Triclinic Zn6Ga2AlBN8 from first principles

Zn6Ga2AlBN8 was derived from Zn3GaAlN4 (Cc; itself made from Mg3Al2N4 by substitution) by replacing 50% of the Al by B in an ordered pattern.

Method
We optimised the atoms and lattice with plane-wave PBEsol in Quantum ESPRESSO. We then ran the hybrid HSE06@PBE (GPAW) on the result. For comparison we relaxed it with the machine-learned potential PET-OMAD-S+D3(BJ).

Computing times, on virtual CPUs of a shared server
Method | k-points | One run
PBEsol (Quantum ESPRESSO) | 4×4×4 | 4.1 min on 16 CPUs
SCAN (VASP) | 4×4×4 | not given
HSE06@PBE (GPAW) | 2×2×2 | not given
PET-OMAD-S+D3(BJ) | n/a | under 1 s on 1 CPU
One run is the wall time to compute the 18-atom cell from scratch, at fixed geometry with those k-points, plus any analysis of its bands, orbitals and charges, which differs between methods.

Structure
The crystal is triclinic (P1). Its primitive cell in fractional coordinates:
a, b, c = 7.528, 7.775, 5.486 Å; α, β, γ = 98.37°, 98.3°, 48.61°
N 0.7044 0.948 0.6091
N 0.0851 0.3187 0.8844
N 0.2892 0.0635 0.3749
N 0.9952 0.671 0.105
N 0.5142 0.7368 0.8465
N 0.2613 0.4601 0.6946
N 0.445 0.274 0.1361
N 0.7249 0.5208 0.3409
B 0.198 0.4346 0.9513
Al 0.4286 0.2008 0.4532
Zn 0.734 0.9717 0.9668
Zn 0.0081 0.2958 0.541
Zn 0.2798 0.0284 0.0267
Zn 0.0003 0.7041 0.464
Zn 0.396 0.5911 0.7696
Zn 0.5721 0.411 0.2379
Ga 0.5531 0.8071 0.5458
Ga 0.8109 0.5627 0.0522

Stability
At 0 K, PET-OMAD-S+D3(BJ) finds no imaginary vibration in a supercell of 36 atoms.

Properties
Method | Band gap (eV) | Formation energy (eV/atom) | Volume per atom (Å³) | Bulk modulus (GPa)
PBEsol | 0.87 | −0.268 | 13.21 | n/a
HSE06@PBE | 1.97 | n/a | n/a | n/a
PET-OMAD-S+D3(BJ) | n/a | −0.278 | 12.93 | 104

In PBEsol the gap is indirect; the valence edge is mainly N p.